Relaxed structures: SnGe8C

Films of SnGe8C with (11-20) faces were cut to different thicknesses. Each has the bulk's composition, and bare surfaces. Indices refer to the conventional cell of the ordered crystal (R3m). The in-plane lattice was held at the bulk's, and all atoms relaxed.

The (11-20) surface of SnGe8C (R3m), 3.9 Å film, relaxed in r2SCAN:
20
Lattice="16.3589 -0.0108 0 -0.9467 6.7663 0 0 0 14.9659" pbc="T T F"
Ge 8.958 1.717 5.61
Ge 2.443 5.697 6.271
Ge 12.985 1.57 6.399
Ge 6.687 1.289 6.501
Ge 11.205 6.004 6.722
Sn 9.492 3.96 7.053
Ge 15.266 1.723 7.406
Ge 4.644 6.114 7.356
C 0.059 0.175 7.472
Ge 1.942 0.457 7.47
C -0.414 3.558 7.494
Ge 1.469 3.84 7.495
Ge 5.117 2.731 7.61
Ge 14.792 5.106 7.56
Sn 9.965 0.577 7.913
Ge 11.678 2.621 8.244
Ge 6.214 4.672 8.464
Ge 12.512 4.953 8.567
Ge 2.917 2.314 8.695
Ge 8.485 5.1 9.356

The (11-20) surface of SnGe8C (R3m), 3.9 Å film, relaxed in PBEsol:
20
Lattice="16.3808 -0.0002 0 -0.9436 6.7442 0 0 0 14.9659" pbc="T T F"
Ge 8.984 1.712 5.579
Ge 2.468 5.699 6.254
Ge 13.006 1.579 6.369
Ge 6.745 1.234 6.514
Ge 11.207 6.001 6.777
Sn 9.464 3.938 7.072
Ge 15.279 1.75 7.399
Ge 4.646 6.08 7.426
C 0.057 0.196 7.47
Ge 1.943 0.472 7.471
Ge 5.118 2.708 7.54
C -0.415 3.568 7.496
Ge 1.471 3.845 7.494
Ge 14.807 5.122 7.567
Sn 9.936 0.566 7.894
Ge 11.679 2.628 8.188
Ge 6.273 4.606 8.451
Ge 12.535 4.951 8.597
Ge 2.94 2.327 8.711
Ge 8.512 5.085 9.387

The (11-20) surface of SnGe8C (R3m), 5.9 Å film, relaxed in r2SCAN:
30
Lattice="16.3589 -0.0108 0 -0.9467 6.7663 0 0 0 16.9317" pbc="T T F"
Ge 8.764 1.971 5.835
Ge 13.24 1.014 6.081
Ge 1.909 6.137 6.071
Ge 4.32 6.361 6.63
Ge 6.469 1.747 6.694
Sn 9.211 4.499 6.708
Ge 1.64 3.809 6.991
Ge 11.654 5.554 7.014
Ge 15.565 1.295 7.1
C -0.136 3.209 7.704
C 0.113 0.044 8.466
Ge 2.176 0.019 8.466
Ge 12.532 1.524 8.466
Sn 9.561 1.648 8.466
Ge 2.981 2.406 8.466
Ge 5.329 2.917 8.466
Ge 12.811 4.022 8.466
Ge 15.078 4.716 8.466
Ge 5.462 5.323 8.466
Ge 7.833 5.836 8.466
C -0.136 3.209 9.228
Ge 15.565 1.295 9.832
Ge 1.64 3.809 9.941
Ge 11.654 5.554 9.918
Ge 6.469 1.747 10.238
Sn 9.211 4.499 10.224
Ge 4.32 6.361 10.302
Ge 13.24 1.014 10.851
Ge 1.909 6.137 10.861
Ge 8.764 1.971 11.096

The (11-20) surface of SnGe8C (R3m), 5.9 Å film, relaxed in PBEsol:
30
Lattice="16.3808 -0.0002 0 -0.9436 6.7442 0 0 0 16.9317" pbc="T T F"
Ge 8.847 1.954 5.857
Ge 13.271 1.02 6.064
Ge 1.87 6.156 6.058
Ge 4.254 6.396 6.704
Ge 6.57 1.709 6.77
Sn 9.202 4.482 6.783
Ge 1.637 3.827 7.011
Ge 11.654 5.541 7.014
Ge 15.594 1.298 7.095
C -0.139 3.198 7.708
C 0.092 0.034 8.466
Ge 12.631 1.472 8.466
Sn 9.689 1.672 8.466
Ge 2.973 2.372 8.466
Ge 5.331 2.89 8.466
Ge 12.814 3.986 8.466
Ge 15.081 4.715 8.466
Ge 5.434 5.288 8.466
Ge 7.791 5.899 8.466
Ge 1.211 6.73 8.466
C -0.139 3.198 9.224
Ge 15.594 1.298 9.836
Ge 1.637 3.827 9.921
Ge 11.654 5.541 9.918
Sn 9.202 4.482 10.149
Ge 6.57 1.709 10.162
Ge 4.254 6.396 10.227
Ge 13.271 1.02 10.868
Ge 1.87 6.156 10.874
Ge 8.847 1.954 11.075

The (11-20) surface of SnGe8C (R3m), 7.9 Å film, relaxed in r2SCAN:
40
Lattice="16.3589 -0.0108 0 -0.9467 6.7663 0 0 0 18.8976" pbc="T T F"
Ge 8.596 1.919 5.684
Ge 13.394 1.034 6.118
Ge 1.932 6.155 6.147
Ge 6.1 1.969 6.164
Sn 9.385 4.345 6.49
Ge 11.759 5.515 6.836
Ge 4.319 6.534 6.794
Ge 1.519 3.837 6.997
Ge 15.578 1.319 7.347
C -0.229 3.209 7.329
Sn 9.575 1.595 8.219
Ge 12.274 1.69 8.316
Ge 8.084 5.754 8.336
Ge 2.143 0.194 8.438
Ge 5.277 2.776 8.393
Ge 5.678 5.223 8.354
C 0.146 0.028 8.544
Ge 2.845 2.529 8.505
Ge 12.797 4.113 8.519
Ge 15.244 4.44 8.567
Ge 15.717 1.057 10.33
Ge 13.27 0.73 10.379
C -0.327 3.411 10.353
Ge 2.372 5.912 10.393
Ge 6.151 1.84 10.543
Ge 1.67 3.577 10.459
Ge 4.803 6.159 10.504
Ge 8.558 2.37 10.562
Ge 11.801 5.073 10.581
Sn 9.101 4.978 10.678
Ge 15.104 4.702 11.55
C -0.702 6.592 11.568
Ge 1.992 0.454 11.901
Ge 12.233 2.132 12.061
Ge 4.793 3.151 12.103
Sn 9.858 0.962 12.407
Ge 5.626 5.352 12.733
Ge 2.405 2.772 12.751
Ge 12.921 4.417 12.78
Ge 8.123 5.302 13.214

The (11-20) surface of SnGe8C (R3m), 7.9 Å film, relaxed in PBEsol:
40
Lattice="16.3808 -0.0002 0 -0.9436 6.7442 0 0 0 18.8976" pbc="T T F"
Ge 8.664 1.929 5.685
Ge 13.427 1.061 6.084
Ge 1.919 6.163 6.131
Ge 6.175 1.947 6.189
Sn 9.433 4.355 6.524
Ge 4.295 6.54 6.837
Ge 11.78 5.556 6.888
Ge 1.523 3.85 7.016
Ge 15.586 1.322 7.358
C -0.22 3.196 7.355
Sn 9.579 1.61 8.236
Ge 12.288 1.654 8.299
Ge 5.673 5.186 8.349
Ge 8.076 5.749 8.326
Ge 2.122 0.172 8.44
Ge 5.284 2.731 8.397
Ge 2.845 2.506 8.51
Ge 12.815 4.091 8.531
C 0.126 0.003 8.555
Ge 15.263 4.445 8.589
Ge 15.735 1.072 10.309
C -0.345 3.375 10.343
Ge 13.286 0.719 10.366
Ge 2.373 5.878 10.388
Ge 6.145 1.814 10.549
Ge 1.65 3.545 10.458
Ge 4.813 6.103 10.501
Ge 8.548 2.377 10.572
Ge 11.816 5.026 10.599
Sn 9.107 4.983 10.662
Ge 15.114 4.694 11.539
C -0.692 6.568 11.542
Ge 1.995 0.478 11.882
Ge 12.252 2.184 12.009
Ge 4.767 3.168 12.061
Sn 9.905 0.983 12.374
Ge 5.703 5.319 12.709
Ge 2.391 2.791 12.766
Ge 12.955 4.433 12.813
Ge 8.192 5.301 13.212
